Crystal record: Mg3Zn2SeTe4 (R3m)

This crystal was built from Hg3Zn2SeTe4 (R3m; itself made from HgTe by substitution) by replacing Hg by Mg.

Method
The geometry is from r2SCAN (500 eV cutoff) under symmetry constraints. Values from the hybrid HSE06 and PBEsol follow a separate relaxation.

Computing times, on virtual CPUs of a shared AMD EPYC server
Method | k-points | One run
r2SCAN | 7×7×7 | 3.2 min on 2 CPUs
PBEsol | 7×7×7 | 2.8 min on 1 CPU
HISS+SOC | 4×4×4 | 6.7 min on 12 CPUs
HSE06 | 7×7×7 | 1.9 min on 16 CPUs
One run is the wall time to compute the 10-atom cell from scratch, at fixed geometry with those k-points, plus any analysis of its bands, orbitals and charges, which differs between methods.

Spin-orbit coupling is left out of the properties listed below, though the crystal holds Te.

Structure
The crystal is trigonal (R3m). Its primitive cell in JSON:
{"lattice_angstrom": [[-4.3961, 0.0, 0.0], [2.198, -3.8071, 0.0], [2.198, 1.269, 18.118]], "species": ["Zn", "Zn", "Se", "Te", "Te", "Te", "Te", "Mg", "Mg", "Mg"], "fractional": [[0.0071, 0.0035, 0.0106], [0.5954, 0.7977, 0.3931], [0.6983, 0.3491, 0.0474], [0.91, 0.955, 0.865], [0.1025, 0.5512, 0.6537], [0.2939, 0.147, 0.4409], [0.4982, 0.7491, 0.2474], [0.205, 0.6025, 0.8074], [0.3967, 0.1984, 0.5951], [0.793, 0.3965, 0.1895]]}

Properties
Property | Method and value
Band gap (eV) | r2SCAN gives 1.24, HSE06 gives 1.66, PBEsol gives 0.72
Formation energy (eV/atom) | r2SCAN gives −0.871, HSE06 gives −0.883, PBEsol gives −0.663
Volume per atom (Å³) | r2SCAN gives 30.32, HSE06 gives 30.50, PBEsol gives 29.81
Harmonic-mean electron mass (m_e) | HSE06 gives 0.186

In r2SCAN the gap is direct; the valence edge is mainly Te p.

Stability
At 0 K, r2SCAN finds no imaginary vibration at the zone centre.